Relaxed structures: In5GaAs6

In In5GaAs6, one As atom in 18 (site 6 of 6) was replaced by N or P. All runs used one cell of 36 atoms, in which the atoms and the lattice relaxed.

N substituting for As (site 6 of 6) in In5GaAs6 (P3m1), 1 in 18, relaxed in r2SCAN:
{"group": "P31m", "cell": {"a": 7.294, "c": 20.829}, "sites": [["As", "1a", 0, 0, 0.1291], ["As", "1a", 0, 0, 0.4654], ["As", "2b", "1/3", "2/3", 0.1197], ["As", "2b", "1/3", "2/3", 0.4702], ["As", "2b", "1/3", "2/3", 0.7891], ["As", "3c", 0, 0.3222, 0.9503], ["As", "3c", 0, 0.3241, 0.6234], ["As", "3c", 0, 0.337, 0.2952], ["Ga", "3c", 0, 0.3276, 0.505], ["In", "1a", 0, 0, 0.0042], ["In", "1a", 0, 0, 0.3379], ["In", "1a", 0, 0, 0.68], ["In", "2b", "1/3", "2/3", 0.3428], ["In", "2b", "1/3", "2/3", 0.6635], ["In", "2b", "1/3", "2/3", 0.9916], ["In", "3c", 0, 0.2884, 0.8229], ["In", "3c", 0, 0.3399, 0.1685], ["N", "1a", 0, 0, 0.7869]]}

N substituting for As (site 6 of 6) in In5GaAs6 (P3m1), 1 in 18, relaxed in PBEsol:
{"group": "P31m", "cell": {"a": 7.267, "c": 20.751}, "sites": [["As", "1a", 0, 0, 0.13], ["As", "1a", 0, 0, 0.4649], ["As", "2b", "1/3", "2/3", 0.1192], ["As", "2b", "1/3", "2/3", 0.4706], ["As", "2b", "1/3", "2/3", 0.7894], ["As", "3c", 0, 0.3212, 0.9502], ["As", "3c", 0, 0.3237, 0.6235], ["As", "3c", 0, 0.3377, 0.2952], ["Ga", "3c", 0, 0.3273, 0.5048], ["In", "1a", 0, 0, 0.005], ["In", "1a", 0, 0, 0.3373], ["In", "1a", 0, 0, 0.6802], ["In", "2b", "1/3", "2/3", 0.3432], ["In", "2b", "1/3", "2/3", 0.6636], ["In", "2b", "1/3", "2/3", 0.991], ["In", "3c", 0, 0.288, 0.8228], ["In", "3c", 0, 0.341, 0.1685], ["N", "1a", 0, 0, 0.7869]]}

N substituting for As (site 6 of 6) in In5GaAs6 (P3m1), 1 in 18, relaxed in r2SCAN+D3(BJ)-ATM:
{"group": "P31m", "cell": {"a": 7.264, "c": 20.753}, "sites": [["As", "1a", 0, 0, 0.1294], ["As", "1a", 0, 0, 0.4653], ["As", "2b", "1/3", "2/3", 0.1195], ["As", "2b", "1/3", "2/3", 0.4704], ["As", "2b", "1/3", "2/3", 0.7892], ["As", "3c", 0, 0.6628, 0.2952], ["As", "3c", 0, 0.6761, 0.6233], ["As", "3c", 0, 0.678, 0.9502], ["Ga", "3c", 0, 0.6724, 0.5049], ["In", "1a", 0, 0, 0.0045], ["In", "1a", 0, 0, 0.3378], ["In", "1a", 0, 0, 0.68], ["In", "2b", "1/3", "2/3", 0.343], ["In", "2b", "1/3", "2/3", 0.6635], ["In", "2b", "1/3", "2/3", 0.9914], ["In", "3c", 0, 0.6597, 0.1685], ["In", "3c", 0, 0.7116, 0.8228], ["N", "1a", 0, 0, 0.7868]]}

P substituting for As (site 6 of 6) in In5GaAs6 (P3m1), 1 in 18, relaxed in r2SCAN:
{"group": "P31m", "cell": {"a": 7.36, "c": 21.015}, "sites": [["As", "1a", 0, 0, 0.1264], ["As", "1a", 0, 0, 0.4654], ["As", "2b", "1/3", "2/3", 0.1249], ["As", "2b", "1/3", "2/3", 0.4662], ["As", "2b", "1/3", "2/3", 0.7875], ["As", "3c", 0, 0.3317, 0.9555], ["As", "3c", 0, 0.3318, 0.6188], ["As", "3c", 0, 0.3339, 0.2952], ["Ga", "3c", 0, 0.3323, 0.5014], ["In", "1a", 0, 0, 0.0009], ["In", "1a", 0, 0, 0.3389], ["In", "1a", 0, 0, 0.6648], ["In", "2b", "1/3", "2/3", 0.3397], ["In", "2b", "1/3", "2/3", 0.662], ["In", "2b", "1/3", "2/3", 0.9989], ["In", "3c", 0, 0.3259, 0.8297], ["In", "3c", 0, 0.3343, 0.1695], ["P", "1a", 0, 0, 0.7872]]}

P substituting for As (site 6 of 6) in In5GaAs6 (P3m1), 1 in 18, relaxed in PBEsol:
{"group": "P31m", "cell": {"a": 7.335, "c": 20.955}, "sites": [["As", "1a", 0, 0, 0.1265], ["As", "1a", 0, 0, 0.4655], ["As", "2b", "1/3", "2/3", 0.1248], ["As", "2b", "1/3", "2/3", 0.4664], ["As", "2b", "1/3", "2/3", 0.7875], ["As", "3c", 0, 0.666, 0.2953], ["As", "3c", 0, 0.6684, 0.6187], ["As", "3c", 0, 0.6685, 0.9554], ["Ga", "3c", 0, 0.6677, 0.501], ["In", "1a", 0, 0, 0.0011], ["In", "1a", 0, 0, 0.3392], ["In", "1a", 0, 0, 0.6649], ["In", "2b", "1/3", "2/3", 0.3401], ["In", "2b", "1/3", "2/3", 0.6619], ["In", "2b", "1/3", "2/3", 0.9989], ["In", "3c", 0, 0.6655, 0.1697], ["In", "3c", 0, 0.6745, 0.8296], ["P", "1a", 0, 0, 0.7872]]}

P substituting for As (site 6 of 6) in In5GaAs6 (P3m1), 1 in 18, relaxed in r2SCAN+D3(BJ)-ATM:
{"group": "P31m", "cell": {"a": 7.329, "c": 20.937}, "sites": [["As", "1a", 0, 0, 0.5345], ["As", "1a", 0, 0, 0.8736], ["As", "2b", "1/3", "2/3", 0.2125], ["As", "2b", "1/3", "2/3", 0.5337], ["As", "2b", "1/3", "2/3", 0.8751], ["As", "3c", 0, 0.666, 0.7047], ["As", "3c", 0, 0.6683, 0.3812], ["As", "3c", 0, 0.6684, 0.0445], ["Ga", "3c", 0, 0.6677, 0.4987], ["In", "1a", 0, 0, 0.3352], ["In", "1a", 0, 0, 0.661], ["In", "1a", 0, 0, 0.999], ["In", "2b", "1/3", "2/3", 0.0011], ["In", "2b", "1/3", "2/3", 0.338], ["In", "2b", "1/3", "2/3", 0.6602], ["In", "3c", 0, 0.6656, 0.8305], ["In", "3c", 0, 0.6742, 0.1703], ["P", "1a", 0, 0, 0.2128]]}
